Relaxed structures: TaNb2WP4

One point defect at a time was put into TaNb2WP4: Nb vacancy (site 1 of 2); N interstitial. The perfect cell has 32 atoms. Its lattice was held, and the atoms relaxed.

A neutral Nb vacancy (site 1 of 2) in TaNb2WP4 (Pmm2), 32-atom cell, relaxed in r2SCAN:
{"group": "Fmm2", "cell": {"a": 6.639, "b": 13.205, "c": 22.598}, "sites": [["Nb", "4a", 0, 0, 0.8758], ["Nb", "8c", 0, 0.249, 0.8747], ["Nb", "16e", 0.2497, 0.1249, 0.1232], ["P", "4a", 0, 0, 0.0821], ["P", "4a", 0, 0, 0.5818], ["P", "8b", 0.25, 0.25, 0.4603], ["P", "8c", 0, 0.1236, 0.2086], ["P", "8c", 0, 0.1248, 0.7076], ["P", "8c", 0, 0.2499, 0.0819], ["P", "8d", 0.2451, 0, 0.4556], ["P", "16e", 0.2439, 0.1251, 0.3342], ["Ta", "8b", 0.25, 0.25, 0.2501], ["Ta", "8d", 0.2447, 0, 0.7506], ["W", "8c", 0, 0.1236, 0.0006], ["W", "8c", 0, 0.1262, 0.5013]]}

A neutral Nb vacancy (site 1 of 2) in TaNb2WP4 (Pmm2), 32-atom cell, relaxed in PBEsol:
{"group": "Fmm2", "cell": {"a": 6.605, "b": 13.15, "c": 22.334}, "sites": [["Nb", "4a", 0, 0, 0.8754], ["Nb", "8c", 0, 0.2476, 0.8746], ["Nb", "16e", 0.2499, 0.125, 0.1231], ["P", "4a", 0, 0, 0.0825], ["P", "4a", 0, 0, 0.5823], ["P", "8b", 0.25, 0.25, 0.4602], ["P", "8c", 0, 0.1239, 0.2085], ["P", "8c", 0, 0.1247, 0.708], ["P", "8c", 0, 0.2497, 0.0821], ["P", "8d", 0.2425, 0, 0.4546], ["P", "16e", 0.2404, 0.124, 0.335], ["Ta", "8b", 0.25, 0.25, 0.2502], ["Ta", "8d", 0.2467, 0, 0.7504], ["W", "8c", 0, 0.1231, 0.0001], ["W", "8c", 0, 0.1259, 0.501]]}

A neutral N interstitial in TaNb2WP4 (Pmm2), 32-atom cell, relaxed in r2SCAN:
{"group": "Fmm2", "cell": {"a": 6.639, "b": 13.205, "c": 22.598}, "sites": [["N", "4a", 0, 0, 0.5487], ["Nb", "4a", 0, 0, 0.1276], ["Nb", "4a", 0, 0, 0.634], ["Nb", "8c", 0, 0.2469, 0.6291], ["Nb", "16e", 0.248, 0.1253, 0.8732], ["P", "4a", 0, 0, 0.3335], ["P", "4a", 0, 0, 0.8333], ["P", "8b", 0.25, 0.25, 0.2131], ["P", "8c", 0, 0.127, 0.9586], ["P", "8c", 0, 0.1306, 0.4548], ["P", "8c", 0, 0.2497, 0.8337], ["P", "8d", 0.2469, 0, 0.2148], ["P", "16e", 0.2397, 0.1283, 0.0867], ["Ta", "8b", 0.25, 0.25, 0.0012], ["Ta", "8d", 0.2454, 0, 0.497], ["W", "8c", 0, 0.1262, 0.2525], ["W", "8c", 0, 0.1268, 0.7527]]}

A neutral N interstitial in TaNb2WP4 (Pmm2), 32-atom cell, relaxed in PBEsol:
{"group": "Fmm2", "cell": {"a": 6.605, "b": 13.15, "c": 22.334}, "sites": [["N", "4a", 0, 0, 0.5485], ["Nb", "4a", 0, 0, 0.1277], ["Nb", "4a", 0, 0, 0.6347], ["Nb", "8c", 0, 0.2472, 0.6287], ["Nb", "16e", 0.2479, 0.1253, 0.8731], ["P", "4a", 0, 0, 0.334], ["P", "4a", 0, 0, 0.8336], ["P", "8b", 0.25, 0.25, 0.2126], ["P", "8c", 0, 0.1275, 0.9585], ["P", "8c", 0, 0.1305, 0.4549], ["P", "8c", 0, 0.2499, 0.8343], ["P", "8d", 0.2465, 0, 0.2151], ["P", "16e", 0.2413, 0.1273, 0.0868], ["Ta", "8b", 0.25, 0.25, 0.0012], ["Ta", "8d", 0.2471, 0, 0.4965], ["W", "8c", 0, 0.1265, 0.2524], ["W", "8c", 0, 0.1271, 0.7526]]}
